Relaxed structures: Pd6GeSi2

A uniaxial stress strained Pd6GeSi2 along [0001]. Positive strain is tensile. The atoms and the rest of the lattice relaxed, so that the only stress is the imposed one.

Pd6GeSi2 (P-6), relaxed in r2SCAN (VASP):
{"group": "P-6", "cell": {"a": 6.553, "c": 3.503}, "sites": [["Ge", "1e", "2/3", "1/3", 0], ["Pd", "3j", 0.2627, 0.0056, 0], ["Pd", "3k", 0.0284, 0.6196, 0.5], ["Si", "1b", 0, 0, 0.5], ["Si", "1c", "1/3", "2/3", 0]]}

Pd6GeSi2 (P-6), relaxed in SCAN (VASP):
{"group": "P-6", "cell": {"a": 6.515, "c": 3.48}, "sites": [["Ge", "1e", "2/3", "1/3", 0], ["Pd", "3j", 0.263, 0.007, 0], ["Pd", "3k", 0.0313, 0.6209, 0.5], ["Si", "1b", 0, 0, 0.5], ["Si", "1c", "1/3", "2/3", 0]]}

Pd6GeSi2 (P-6), -1% uniaxial strain along [0001], relaxed in r2SCAN (VASP):
{"group": "P-6", "cell": {"a": 6.581, "c": 3.465}, "sites": [["Ge", "1e", "2/3", "1/3", 0], ["Pd", "3j", 0.2635, 0.006, 0], ["Pd", "3k", 0.0279, 0.6197, 0.5], ["Si", "1b", 0, 0, 0.5], ["Si", "1c", "1/3", "2/3", 0]]}

Pd6GeSi2 (P-6), -1% uniaxial strain along [0001], relaxed in PBE (Quantum ESPRESSO):
{"group": "P-6", "cell": {"a": 6.651, "c": 3.469}, "sites": [["Ge", "1f", "2/3", "1/3", 0.5], ["Pd", "3j", 0.0279, 0.6195, 0], ["Pd", "3k", 0.2635, 0.006, 0.5], ["Si", "1a", 0, 0, 0], ["Si", "1d", "1/3", "2/3", 0.5]]}

Pd6GeSi2 (P-6), -1% uniaxial strain along [0001], relaxed in SCAN (VASP):
{"group": "P-6", "cell": {"a": 6.54, "c": 3.446}, "sites": [["Ge", "1e", "2/3", "1/3", 0], ["Pd", "3j", 0.2638, 0.0078, 0], ["Pd", "3k", 0.0319, 0.6213, 0.5], ["Si", "1b", 0, 0, 0.5], ["Si", "1c", "1/3", "2/3", 0]]}

Pd6GeSi2 (P-6), +1% uniaxial strain along [0001], relaxed in r2SCAN (VASP):
{"group": "P-6", "cell": {"a": 6.53, "c": 3.535}, "sites": [["Ge", "1e", "2/3", "1/3", 0], ["Pd", "3j", 0.2621, 0.0052, 0], ["Pd", "3k", 0.0285, 0.6195, 0.5], ["Si", "1b", 0, 0, 0.5], ["Si", "1c", "1/3", "2/3", 0]]}

Pd6GeSi2 (P-6), +1% uniaxial strain along [0001], relaxed in PBE (Quantum ESPRESSO):
{"group": "P-6", "cell": {"a": 6.599, "c": 3.539}, "sites": [["Ge", "1f", "2/3", "1/3", 0.5], ["Pd", "3j", 0.0281, 0.619, 0], ["Pd", "3k", 0.262, 0.005, 0.5], ["Si", "1a", 0, 0, 0], ["Si", "1d", "1/3", "2/3", 0.5]]}

Pd6GeSi2 (P-6), +1% uniaxial strain along [0001], relaxed in SCAN (VASP):
{"group": "P-6", "cell": {"a": 6.489, "c": 3.516}, "sites": [["Ge", "1e", "2/3", "1/3", 0], ["Pd", "3j", 0.2623, 0.0063, 0], ["Pd", "3k", 0.0309, 0.6208, 0.5], ["Si", "1b", 0, 0, 0.5], ["Si", "1c", "1/3", "2/3", 0]]}

Pd6GeSi2 (P-6), +2% uniaxial strain along [0001], relaxed in r2SCAN (VASP):
{"group": "P-6", "cell": {"a": 6.505, "c": 3.57}, "sites": [["Ge", "1e", "2/3", "1/3", 0], ["Pd", "3j", 0.2615, 0.0046, 0], ["Pd", "3k", 0.0285, 0.6194, 0.5], ["Si", "1b", 0, 0, 0.5], ["Si", "1c", "1/3", "2/3", 0]]}

Pd6GeSi2 (P-6), +2% uniaxial strain along [0001], relaxed in PBE (Quantum ESPRESSO):
{"group": "P-6", "cell": {"a": 6.573, "c": 3.574}, "sites": [["Ge", "1f", "2/3", "1/3", 0.5], ["Pd", "3j", 0.028, 0.6188, 0], ["Pd", "3k", 0.2613, 0.0044, 0.5], ["Si", "1a", 0, 0, 0], ["Si", "1d", "1/3", "2/3", 0.5]]}

Pd6GeSi2 (P-6), +2% uniaxial strain along [0001], relaxed in SCAN (VASP):
{"group": "P-6", "cell": {"a": 6.465, "c": 3.551}, "sites": [["Ge", "1e", "2/3", "1/3", 0], ["Pd", "3j", 0.2618, 0.0057, 0], ["Pd", "3k", 0.0309, 0.6208, 0.5], ["Si", "1b", 0, 0, 0.5], ["Si", "1c", "1/3", "2/3", 0]]}

Pd6GeSi2 (P-6), +2% uniaxial strain along [0001], other dimensions held, relaxed in r2SCAN (VASP):
{"group": "P-6", "cell": {"a": 6.556, "c": 3.57}, "sites": [["Ge", "1e", "2/3", "1/3", 0], ["Pd", "3j", 0.2623, 0.0063, 0], ["Pd", "3k", 0.0318, 0.6214, 0.5], ["Si", "1b", 0, 0, 0.5], ["Si", "1c", "1/3", "2/3", 0]]}

Pd6GeSi2 (P-6), +2% uniaxial strain along [0001], other dimensions held, relaxed in PBE (Quantum ESPRESSO):
{"group": "P-6", "cell": {"a": 6.624, "c": 3.574}, "sites": [["Ge", "1f", "2/3", "1/3", 0.5], ["Pd", "3j", 0.0313, 0.6207, 0], ["Pd", "3k", 0.2621, 0.006, 0.5], ["Si", "1a", 0, 0, 0], ["Si", "1d", "1/3", "2/3", 0.5]]}

Pd6GeSi2 (P-6), +2% uniaxial strain along [0001], other dimensions held, relaxed in SCAN (VASP):
{"group": "P-6", "cell": {"a": 6.513, "c": 3.551}, "sites": [["Ge", "1e", "2/3", "1/3", 0], ["Pd", "3j", 0.2626, 0.0072, 0], ["Pd", "3k", 0.0342, 0.6227, 0.5], ["Si", "1b", 0, 0, 0.5], ["Si", "1c", "1/3", "2/3", 0]]}
